Relaxed structures from a DFT study of Hf on Al's site in Al2O3 (R-3c)

They can include metastable forms and reference structures, such as a clean host or a free molecule. Learned potentials proposed many of the starting structures, and made any amorphous part.

A periodic cell (Al31HfO48, charge -1), relaxed in DD-RSH-CAM:
80
Lattice="-4.7595 -8.2436 0 -9.5189 0 0 -4.7595 -2.7479 -8.6638" pbc="T T T"
Al -9.523 -8.156 -8.48
Al -11.819 -4.16 -8.481
Al -7.211 -4.17 -8.48
Al -14.279 -8.243 -8.438
O -13.416 -9.589 -7.587
O -8.458 -9.363 -7.573
O -11.166 -8.373 -7.588
O -15.876 -8.316 -7.586
O -13.544 -6.823 -7.586
O -8.775 -6.717 -7.612
O -10.95 -5.53 -7.613
O -6.202 -5.485 -7.589
O -13.396 -4.483 -7.574
O -8.831 -4.239 -7.612
O -11.184 -2.627 -7.591
O -6.694 -2.642 -7.574
Hf -4.755 -2.752 -6.988
Al -11.888 -6.883 -6.74
Al -7.132 -6.855 -6.74
Al -9.534 -2.75 -6.74
Al -9.519 -5.495 -6.286
Al -16.594 -9.552 -6.22
Al -11.989 -9.595 -6.221
Al -14.252 -5.584 -6.22
O -14.984 -9.734 -5.418
O -10.32 -9.687 -5.393
O -12.635 -8.113 -5.416
O -7.884 -8.098 -5.435
O -15.214 -6.886 -5.417
O -10.433 -6.865 -5.441
O -12.587 -5.613 -5.434
O -7.875 -5.605 -5.441
O -5.491 -4.096 -5.395
O -10.249 -4.021 -5.442
O -8.082 -2.78 -5.434
O -12.748 -2.707 -5.398
Al -9.531 -8.232 -4.586
Al -11.883 -4.114 -4.587
Al -7.143 -4.141 -4.586
Al -14.278 -8.243 -4.386
Al -11.908 -6.857 -4.108
Al -7.146 -6.885 -4.109
Al -9.503 -2.745 -4.109
Al -4.758 -2.749 -4.139
O -10.963 -8.228 -3.269
O -6.287 -8.249 -3.332
O -8.804 -6.972 -3.268
O -13.519 -6.915 -3.332
O -11.157 -5.373 -3.27
O -6.432 -5.38 -3.267
O -8.597 -4.137 -3.269
O -3.834 -4.116 -3.28
O -11.16 -2.88 -3.267
O -6.405 -2.866 -3.28
O -8.749 -1.32 -3.331
O -4.04 -1.262 -3.28
Al -4.753 -5.544 -2.48
Al -7.184 -1.356 -2.481
Al -2.341 -1.344 -2.484
Al -9.519 -5.495 -2.423
Al -9.521 -8.256 -1.965
Al -11.91 -4.114 -1.964
Al -7.129 -4.116 -1.965
O -7.873 -8.361 -1.124
O -12.49 -8.347 -1.127
O -10.228 -6.757 -1.1
O -5.565 -6.646 -1.123
O -12.82 -5.491 -1.123
O -8.072 -5.481 -1.099
O -10.256 -4.253 -1.101
O -5.487 -4.209 -1.109
O -7.865 -2.641 -1.122
O -3.133 -2.648 -1.108
O -10.503 -1.496 -1.125
O -5.659 -1.39 -1.11
Al -14.277 -8.245 -0.974
Al -4.76 -2.748 -0.277
Al -7.213 -6.852 -0.239
Al -11.844 -6.817 -0.239
Al -9.501 -2.823 -0.239

A periodic cell (Al31HfO48, charge -2, net moment 1 μB), relaxed in DD-RSH-CAM:
80
Lattice="-4.7595 -8.2436 0 -9.5189 0 0 -4.7595 -2.7479 -8.6638" pbc="T T T"
Al -9.521 -8.151 -8.465
Al -7.213 -4.17 -8.485
Al -14.27 -8.278 -8.438
Al -11.96 -4.082 -8.394
O -13.385 -9.605 -7.596
O -8.46 -9.317 -7.585
O -11.157 -8.364 -7.59
O -15.866 -8.312 -7.591
O -13.546 -6.913 -7.575
O -8.796 -6.698 -7.609
O -10.977 -5.492 -7.604
O -6.253 -5.515 -7.593
O -8.827 -4.229 -7.613
O -11.111 -2.583 -7.599
O -6.654 -2.635 -7.649
O -13.469 -4.667 -7.456
Hf -4.672 -2.818 -6.993
Al -11.897 -6.885 -6.748
Al -7.151 -6.869 -6.75
Al -9.497 -2.739 -6.744
Al -16.58 -9.566 -6.251
Al -9.52 -5.49 -6.294
Al -11.924 -9.615 -6.25
Al -14.259 -5.619 -6.159
O -10.417 -6.865 -5.453
O -14.965 -9.736 -5.415
O -10.279 -9.707 -5.392
O -12.606 -8.138 -5.416
O -7.875 -8.105 -5.441
O -15.224 -6.906 -5.407
O -12.566 -5.636 -5.404
O -7.874 -5.606 -5.434
O -10.229 -4.018 -5.432
O -8.048 -2.787 -5.447
O -12.703 -2.716 -5.375
O -5.479 -4.116 -5.349
Al -9.519 -8.239 -4.6
Al -11.862 -4.126 -4.569
Al -7.13 -4.147 -4.574
Al -14.263 -8.257 -4.388
Al -11.891 -6.867 -4.115
Al -7.14 -6.889 -4.109
Al -4.75 -2.75 -4.138
Al -9.493 -2.746 -4.11
O -13.52 -6.901 -3.372
O -6.286 -8.258 -3.345
O -10.927 -8.23 -3.306
O -8.791 -6.968 -3.273
O -11.144 -5.377 -3.265
O -8.586 -4.131 -3.261
O -3.821 -4.115 -3.273
O -11.148 -2.878 -3.255
O -6.404 -2.866 -3.262
O -8.733 -1.33 -3.334
O -4.027 -1.263 -3.285
O -6.425 -5.391 -3.25
Al -4.741 -5.558 -2.469
Al -7.159 -1.334 -2.466
Al -2.341 -1.335 -2.475
Al -9.51 -5.495 -2.418
Al -9.528 -8.252 -1.971
Al -11.908 -4.097 -1.954
Al -7.132 -4.099 -1.947
O -12.435 -8.221 -1.295
O -7.89 -8.355 -1.147
O -10.215 -6.74 -1.105
O -5.523 -6.685 -1.098
O -12.82 -5.459 -1.131
O -8.057 -5.486 -1.108
O -10.25 -4.251 -1.099
O -5.501 -4.207 -1.094
O -7.89 -2.608 -1.094
O -3.16 -2.641 -1.108
O -10.529 -1.495 -1.116
O -5.686 -1.369 -1.119
Al -14.19 -8.297 -0.975
Al -7.19 -6.869 -0.256
Al -4.806 -2.715 -0.27
Al -11.862 -6.81 -0.248
Al -9.522 -2.84 -0.19

A periodic cell (Al31HfO48, charge -3), relaxed in DD-RSH-CAM:
80
Lattice="-4.7595 -8.2436 0 -9.5189 0 0 -4.7595 -2.7479 -8.6638" pbc="T T T"
O -13.804 -3.858 -8.581
Al -7.228 -4.173 -8.51
Al -14.224 -8.195 -8.393
Al -9.456 -8.247 -8.399
Al -11.963 -3.981 -8.334
O -15.708 -10.662 -7.639
O -8.405 -9.51 -7.612
O -13.505 -6.726 -7.551
O -6.22 -5.456 -7.59
O -8.801 -4.256 -7.572
O -6.576 -2.683 -7.615
O -13.316 -9.556 -7.53
O -11.107 -8.416 -7.529
O -15.841 -8.24 -7.544
O -8.741 -6.766 -7.548
O -10.916 -5.61 -7.541
Hf -4.631 -3.029 -6.807
Al -11.868 -6.964 -6.683
Al -7.098 -6.819 -6.721
Al -9.438 -2.722 -6.734
Al -16.58 -9.539 -6.264
Al -9.487 -5.548 -6.266
Al -11.874 -9.655 -6.206
Al -14.235 -5.543 -6.106
Al -12.037 -4.153 -5.82
O -10.252 -4.02 -5.5
O -14.978 -9.719 -5.351
O -12.614 -8.204 -5.364
O -7.855 -8.112 -5.404
O -15.196 -6.873 -5.361
O -10.382 -6.918 -5.392
O -7.866 -5.61 -5.387
O -8.089 -2.761 -5.377
O -10.279 -9.756 -5.333
O -12.536 -5.796 -5.333
O -5.612 -4.064 -5.186
O -12.766 -2.604 -5.241
Al -9.515 -8.287 -4.546
Al -7.217 -4.121 -4.476
Al -14.257 -8.254 -4.424
Al -7.147 -6.885 -4.06
Al -9.645 -2.783 -4.055
Al -11.854 -6.835 -3.988
Al -4.757 -2.817 -3.997
O -6.261 -8.245 -3.273
O -8.634 -4.143 -3.251
O -10.939 -8.266 -3.237
O -13.543 -6.988 -3.241
O -8.783 -6.99 -3.229
O -6.433 -2.874 -3.164
O -11.169 -2.846 -3.176
O -4.072 -1.262 -3.213
O -11.124 -5.481 -3.108
O -6.459 -5.43 -3.149
O -3.961 -4.161 -3.134
O -8.811 -1.286 -3.133
Al -2.417 -1.384 -2.48
Al -4.759 -5.564 -2.366
Al -9.519 -5.509 -2.363
Al -7.114 -1.387 -2.35
Al -11.938 -4.133 -2.123
Al -9.541 -8.242 -1.9
Al -7.112 -4.144 -1.87
Al -14.206 -8.416 -1.601
O -12.401 -8.198 -1.212
O -10.705 -1.449 -1.209
O -7.942 -8.332 -1.074
O -12.812 -5.475 -1.073
O -10.223 -4.243 -1.068
O -7.842 -2.695 -1.096
O -3.213 -2.678 -1.083
O -5.453 -6.838 -1.007
O -10.157 -6.719 -1.049
O -8.025 -5.497 -1.032
O -5.509 -4.305 -0.999
O -5.686 -1.389 -1.035
Al -11.798 -6.768 -0.257
Al -9.571 -2.755 -0.303
Al -7.149 -6.907 -0.2
Al -4.801 -2.782 -0.226

A periodic cell (Al31HfO48, charge -4, net moment 1 μB), relaxed in DD-RSH-CAM:
80
Lattice="-4.7595 -8.2436 0 -9.5189 0 0 -4.7595 -2.7479 -8.6638" pbc="T T T"
O -13.67 -3.773 -8.654
Al -7.237 -4.185 -8.493
Al -9.464 -8.265 -8.416
Al -14.228 -8.207 -8.404
Al -11.905 -4.061 -8.219
O -6.364 -5.567 -7.7
O -10.963 -2.459 -7.667
O -8.404 -9.5 -7.649
O -15.842 -8.28 -7.55
O -8.779 -6.78 -7.56
O -10.924 -5.619 -7.564
O -8.825 -4.263 -7.572
O -6.592 -2.701 -7.609
O -13.326 -9.579 -7.54
O -11.111 -8.431 -7.539
O -13.492 -6.794 -7.545
Hf -4.586 -3.082 -6.789
Al -11.876 -6.986 -6.676
Al -7.126 -6.857 -6.748
Al -9.454 -2.724 -6.731
Al -16.603 -9.556 -6.279
Al -9.497 -5.55 -6.27
Al -11.863 -9.686 -6.218
Al -14.237 -5.53 -6.107
Al -12.066 -4.139 -5.7
O -10.254 -4.028 -5.48
O -14.972 -9.725 -5.369
O -12.609 -8.233 -5.368
O -7.866 -8.104 -5.428
O -15.212 -6.875 -5.381
O -10.378 -6.927 -5.407
O -7.88 -5.61 -5.391
O -8.095 -2.769 -5.372
O -10.269 -9.764 -5.343
O -12.52 -5.825 -5.334
O -12.709 -2.537 -5.194
O -5.621 -4.054 -5.133
Al -9.514 -8.295 -4.558
Al -7.223 -4.127 -4.472
Al -14.264 -8.251 -4.431
Al -7.151 -6.882 -4.078
Al -11.857 -6.845 -3.979
Al -9.632 -2.771 -4.047
Al -4.761 -2.81 -4.011
O -10.917 -8.272 -3.268
O -6.278 -8.251 -3.297
O -13.565 -6.956 -3.296
O -8.781 -6.983 -3.238
O -6.464 -5.431 -3.153
O -8.631 -4.14 -3.248
O -3.939 -4.15 -3.151
O -11.144 -2.836 -3.15
O -4.071 -1.255 -3.207
O -11.119 -5.478 -3.112
O -6.438 -2.859 -3.146
O -8.815 -1.283 -3.132
Al -2.409 -1.377 -2.459
Al -4.754 -5.552 -2.389
Al -9.514 -5.501 -2.357
Al -7.118 -1.372 -2.326
Al -11.923 -4.122 -2.108
Al -9.542 -8.242 -1.913
Al -7.122 -4.143 -1.869
Al -14.168 -8.416 -1.556
O -12.384 -8.094 -1.356
O -10.69 -1.43 -1.164
O -7.945 -8.336 -1.083
O -10.151 -6.719 -1.057
O -12.809 -5.451 -1.089
O -10.201 -4.234 -1.063
O -7.841 -2.718 -1.072
O -3.234 -2.658 -1.117
O -5.451 -6.836 -1.021
O -8.017 -5.516 -1.043
O -5.509 -4.309 -1.018
O -5.701 -1.383 -1.027
Al -11.81 -6.781 -0.285
Al -7.147 -6.925 -0.198
Al -4.801 -2.794 -0.242
Al -9.563 -2.715 -0.195

A periodic cell (Al31HfO48, charge -5), relaxed in DD-RSH-CAM:
80
Lattice="-4.7595 -8.2436 0 -9.5189 0 0 -4.7595 -2.7479 -8.6638" pbc="T T T"
Al -14.31 -8.256 -8.435
Al -11.893 -4.158 -8.427
Al -9.682 -8.361 -8.071
O -11.434 -8.021 -8.038
O -11.336 -10.54 -7.857
Al -6.938 -4.044 -7.789
O -8.447 -9.629 -7.667
O -15.917 -8.391 -7.578
O -13.586 -6.817 -7.554
O -6.207 -5.723 -7.61
O -10.939 -5.47 -7.577
O -13.492 -4.409 -7.591
O -11.144 -2.675 -7.624
O -13.493 -9.59 -7.544
O -8.817 -6.793 -7.544
O -8.787 -4.234 -7.54
Al -11.9 -6.868 -6.79
Al -7.153 -6.961 -6.703
Al -9.59 -2.743 -6.716
Hf -4.965 -2.736 -6.467
O -10.268 -8.909 -6.367
Al -16.655 -9.68 -6.271
Al -11.96 -9.686 -6.272
Al -14.26 -5.606 -6.241
Al -9.515 -5.506 -6.221
O -15.082 -9.718 -5.381
O -12.643 -8.175 -5.419
O -7.861 -8.178 -5.418
O -15.216 -6.955 -5.386
O -10.457 -6.808 -5.382
O -12.6 -5.7 -5.423
O -7.831 -5.618 -5.423
O -10.271 -4.07 -5.384
O -12.555 -2.868 -5.438
O -8.339 -2.7 -5.375
Al -6.935 -3.827 -5.192
O -5.216 -4.366 -5.053
Al -9.579 -8.529 -4.787
Al -14.303 -8.288 -4.532
Al -11.894 -4.199 -4.542
Al -11.873 -6.917 -4.132
Al -7.161 -6.83 -4.037
Al -9.558 -2.806 -4.028
Al -4.765 -2.754 -3.882
O -10.979 -8.321 -3.304
O -8.824 -6.974 -3.285
O -11.175 -5.419 -3.267
O -6.2 -8.259 -3.197
O -13.518 -7.011 -3.246
O -8.69 -4.128 -3.183
O -3.75 -4.127 -3.177
O -6.47 -2.893 -3.198
O -8.806 -1.278 -3.225
O -6.402 -5.523 -3.07
O -11.14 -2.862 -3.147
O -3.967 -1.302 -3.09
Al -9.547 -5.513 -2.441
Al -7.149 -1.42 -2.392
Al -4.731 -5.484 -2.293
Al -2.377 -1.36 -2.189
Al -7.156 -4.163 -2.054
Al -9.504 -8.239 -2.012
Al -14.28 -8.24 -1.902
Al -11.898 -4.102 -1.89
O -7.917 -8.233 -1.192
O -8.198 -5.497 -1.175
O -5.447 -4.143 -1.193
O -12.619 -8.39 -1.098
O -10.297 -6.786 -1.131
O -5.406 -6.736 -1.058
O -12.747 -5.504 -1.13
O -10.273 -4.258 -1.057
O -7.874 -2.671 -1.084
O -5.689 -1.373 -1.085
O -3.103 -2.669 -1.05
O -10.405 -1.357 -1.011
Al -7.193 -6.766 -0.423
Al -11.912 -6.861 -0.275
Al -4.719 -2.769 -0.258
Al -9.519 -2.78 -0.221
